Relaxed structures: Ag2S3

Films of Ag2S3 with (100) faces were cut to different thicknesses. Each has the bulk's composition, and bare surfaces. The in-plane lattice was held at the bulk's, and all atoms relaxed.

Ag2S3 (Fdd2), relaxed in r2SCAN+D4:
{"group": "Fdd2", "cell": {"a": 12.206, "b": 16.685, "c": 4.443}, "sites": [["Ag", "16b", 0.0467, 0.2067, 0.9804], ["S", "8a", 0, 0, 0.3003], ["S", "16b", 0.1077, 0.0616, 0.0193]]}

The (100) surface of Ag2S3 (Fdd2), 6.0 Å film, relaxed in r2SCAN:
10
Lattice="4.6342 0 0 -2.3171 8.2952 0 0 0 18.6472" pbc="T T F"
S 2.78 5.836 6.442
S 2.028 4.257 7.444
S 3.685 3.058 8.28
Ag -0.889 6.973 8.256
Ag 3.75 0.613 8.991
Ag 0.275 4.761 9.656
Ag 2.587 2.825 10.391
S 0.21 7.206 10.367
S 0.869 0.109 11.203
S 1.622 1.689 12.206

The (100) surface of Ag2S3 (Fdd2), 6.0 Å film, relaxed in PBEsol:
10
Lattice="4.5022 0 0 -2.2511 8.1935 0 0 0 18.6472" pbc="T T F"
S 2.691 5.799 6.476
S 1.933 4.214 7.462
S 3.604 2.963 8.273
Ag -0.86 6.915 8.281
Ag 3.664 0.593 9.04
Ag 0.287 4.69 9.607
Ag 2.517 2.818 10.366
S 0.227 7.059 10.374
S 0.807 0.118 11.185
S 1.565 1.703 12.172

The (100) surface of Ag2S3 (Fdd2), 6.0 Å film, relaxed in r2SCAN+D4:
10
Lattice="4.4408 0 0 -2.2204 8.3462 0 0 0 18.6472" pbc="T T F"
S 2.782 5.842 6.357
S 1.929 4.312 7.348
Ag -0.868 7.018 8.23
S 3.497 3.071 8.286
Ag 3.54 0.622 8.949
Ag 0.21 4.795 9.698
Ag 2.463 2.845 10.417
S 0.167 7.244 10.362
S 0.819 0.139 11.299
S 1.672 1.669 12.29

The (100) surface of Ag2S3 (Fdd2), 9.0 Å film, relaxed in r2SCAN:
15
Lattice="4.6342 0 0 -2.3171 8.2952 0 0 0 21.6571" pbc="T T F"
S 2.282 5.426 6.77
S 1.261 4.097 7.901
Ag -0.741 6.543 8.102
S 2.555 2.984 9.181
S 1.023 7.501 9.446
Ag -0.389 4.631 10.121
Ag 0.195 1.786 10.216
S 1.996 0 10.829
Ag 2.512 6.51 11.441
Ag 1.928 3.664 11.536
S 3.34 0.795 12.211
S 0.238 5.311 12.476
Ag 1.576 1.752 13.555
S -1.056 4.199 13.756
S -0.035 2.869 14.887

The (100) surface of Ag2S3 (Fdd2), 9.0 Å film, relaxed in PBEsol:
15
Lattice="4.5022 0 0 -2.2511 8.1935 0 0 0 21.6571" pbc="T T F"
S 2.171 5.421 6.843
S 1.16 4.075 7.961
Ag -0.731 6.501 8.168
S 2.484 2.923 9.214
S 1.068 7.464 9.413
Ag -0.342 4.568 10.12
Ag 0.197 1.762 10.28
S 1.946 0 10.829
Ag 2.448 6.432 11.377
Ag 1.909 3.625 11.537
S 3.319 0.73 12.244
S 0.233 5.271 12.443
Ag 1.52 1.693 13.489
S -1.091 4.118 13.696
S -0.08 2.773 14.815

The (100) surface of Ag2S3 (Fdd2), 9.0 Å film, relaxed in r2SCAN+D4:
15
Lattice="4.4408 0 0 -2.2204 8.3462 0 0 0 21.6571" pbc="T T F"
S 2.18 5.452 6.731
S 1.14 4.142 7.854
Ag -0.72 6.627 8.096
S 2.418 2.996 9.148
S 1.061 7.558 9.432
Ag 0.196 1.793 10.095
Ag -0.362 4.702 10.11
S 1.941 0 10.829
Ag 1.859 3.644 11.547
Ag 2.417 6.553 11.562
S 3.281 0.788 12.225
S 0.198 5.351 12.509
Ag 1.501 1.719 13.561
S -1.081 4.205 13.803
S -0.04 2.894 14.926

The (100) surface of Ag2S3 (Fdd2), 12.0 Å film, relaxed in r2SCAN+D4:
20
Lattice="4.4408 0 0 -2.2204 8.3462 0 0 0 24.667" pbc="T T F"
S 2.227 5.401 6.47
S 1.476 4.016 7.749
Ag -1.057 6.769 7.966
Ag -0.077 1.089 8.989
S 2.952 3.097 8.985
S 0.431 7.536 9.62
Ag 0.053 4.912 9.955
S 1.201 0.037 10.916
Ag 2.369 3.527 11.326
S 2.197 1.174 12.322
S 1.087 5.347 12.345
Ag 1.258 7.7 13.341
S 0.091 4.21 13.751
Ag 1.163 0.739 14.712
S 1.541 3.363 15.047
Ag -1.187 5.262 15.678
S 1.841 7.27 15.682
Ag 0.053 2.596 16.701
S 0.365 8.189 16.918
S 3.337 1.228 18.197

The (100) surface of Ag2S3 (Fdd2), 15.0 Å film, relaxed in r2SCAN:
25
Lattice="4.6342 0 0 -2.3171 8.2952 0 0 0 27.6769" pbc="T T F"
S 2.216 5.504 6.593
S 1.53 4.013 7.802
Ag -1.209 6.754 8.151
Ag 3.863 0.745 8.562
S 3.067 3.054 8.914
S 0.339 7.322 9.845
Ag -0.021 4.693 10.019
S 1.399 0.088 11.168
Ag 2.353 3.381 11.297
S 2.771 1.085 12.355
S 0.952 5.063 12.377
Ag 1.967 7.343 12.938
S -0.217 4.148 13.838
Ag 1.967 0.952 14.739
S 0.952 3.232 15.3
S -1.863 7.21 15.322
Ag 2.353 4.914 16.38
S 1.399 8.207 16.509
Ag -0.021 3.602 17.658
S 0.339 0.973 17.832
S 3.067 5.241 18.763
Ag -0.771 7.55 19.115
Ag 3.425 1.541 19.526
S 1.53 4.282 19.875
S 2.216 2.791 21.084

The (100) surface of Ag2S3 (Fdd2), 15.0 Å film, relaxed in PBEsol:
25
Lattice="4.5022 0 0 -2.2511 8.1935 0 0 0 27.6769" pbc="T T F"
S 2.176 5.474 6.661
S 1.473 3.977 7.856
Ag -1.159 6.695 8.238
Ag 3.734 0.702 8.662
S 2.995 2.982 8.981
Ag 0.018 4.634 10.014
S 0.34 7.21 9.955
S 1.29 0.105 11.231
Ag 2.324 3.329 11.333
S 2.67 1.094 12.427
S 0.917 5.001 12.361
Ag 1.921 7.223 12.892
S -0.251 4.097 13.838
Ag 1.921 0.971 14.785
S -1.832 7.1 15.249
S 0.917 3.193 15.316
Ag 2.324 4.864 16.344
S 1.29 8.088 16.446
S 0.34 0.984 17.722
Ag 0.018 3.559 17.663
S 2.995 5.211 18.696
Ag -0.769 7.492 19.015
Ag 3.343 1.499 19.439
S 1.473 4.217 19.821
S 2.176 2.72 21.016
